Computed properties of HfZrCo2Pt2Zn2 (P-4m2)

HfZrCo2Pt2Zn2 was derived from ZrCoNiZn (F-43m) by replacing 50% of the Zr by Hf in an ordered pattern, then replacing Ni by Pt.

We optimised the atoms and lattice with plane-wave PBEsol in our DFT code, keeping the symmetry. We then ran the hybrid HSE06 (our DFT code) and r2SCAN (VASP) on the result. For comparison we relaxed it with the machine-learned potential SevenNet-l3i5.

Computing times, on virtual CPUs of a shared AMD EPYC server
Method | k-points | One run
PBEsol (our DFT code) | 9×9×7 | 1.9 min on 1 CPU
r2SCAN (VASP) | 9×9×7 | not given
TM (VASP) | 9×9×7 | not given
HSE06 (our DFT code) | 7×7×6 | 86 s on 12 CPUs
HISS (our DFT code) | 7×7×6 | 89 s on 12 CPUs
SevenNet-l3i5 | n/a | under 1 s on 1 CPU
PBEsol+DMFT (w2dynamics) | 8×8×6 | not given
One run is the wall time to compute the 8-atom cell from scratch, at fixed geometry with those k-points, plus any analysis of its bands, orbitals and charges, which differs between methods. DMFT's k-points and times are for primitive cells, which can have fewer atoms, and one run covers its bands and all the iterations of its loop.

HSE06 tends to make a metal's bands too wide and its moments too large, so a GGA is often nearer to measurement. The density of states is a broadened average over interpolated bands, and can be 20% or more from the value at the Fermi level itself. Bulk HfZrCo2Pt2Zn2 was computed with parallel spins. At its relaxed geometry under PBEsol, the lower of two antiparallel starts ends within 15 meV per magnetic atom, so the true order is left open.

The crystal is tetragonal, P-4m2 (No. 115), with a = 4.370 Å, c = 6.195 Å. Its sites are Co 2g (1/2, 0, 0.248); Pt 2g (0, 1/2, 0.248); Zn 1d (0, 0, 1/2), 1b (1/2, 1/2, 0); Hf 1a (0, 0, 0); Zr 1c (1/2, 1/2, 1/2).

Property | Method and value
Formation energy (eV/atom) | PBEsol gives −0.557, SevenNet-l3i5 gives −0.597
Spin moment per atom (μB) | PBEsol gives 0.24, HSE06 gives 0.25, r2SCAN gives 0.26
Volume per atom (Å³) | PBEsol gives 14.79, SevenNet-l3i5 gives 15.36
Bulk modulus (GPa) | SevenNet-l3i5 gives 155
Density of states at E_F (states/eV per atom) | PBEsol gives 0.45, HSE06 gives 0.25, r2SCAN gives 0.29

It has no band gap in PBEsol. It has none in HSE06 or HISS either. Dynamical mean-field theory (PBEsol+DMFT in w2dynamics; U = 7.3 eV and J = 0.88 eV on Co d) describes the paramagnet at 600 K. Such results depend on U and J. The paramagnet is a metal whose quasiparticles are damped, so its mass enhancement is rough. It has a mass enhancement of 2.2 and unscreened d moments of up to 0.7 μB.

At 0 K, SevenNet-l3i5 finds it unstable, with imaginary vibration in a supercell of 64 atoms (down to 39i cm⁻¹).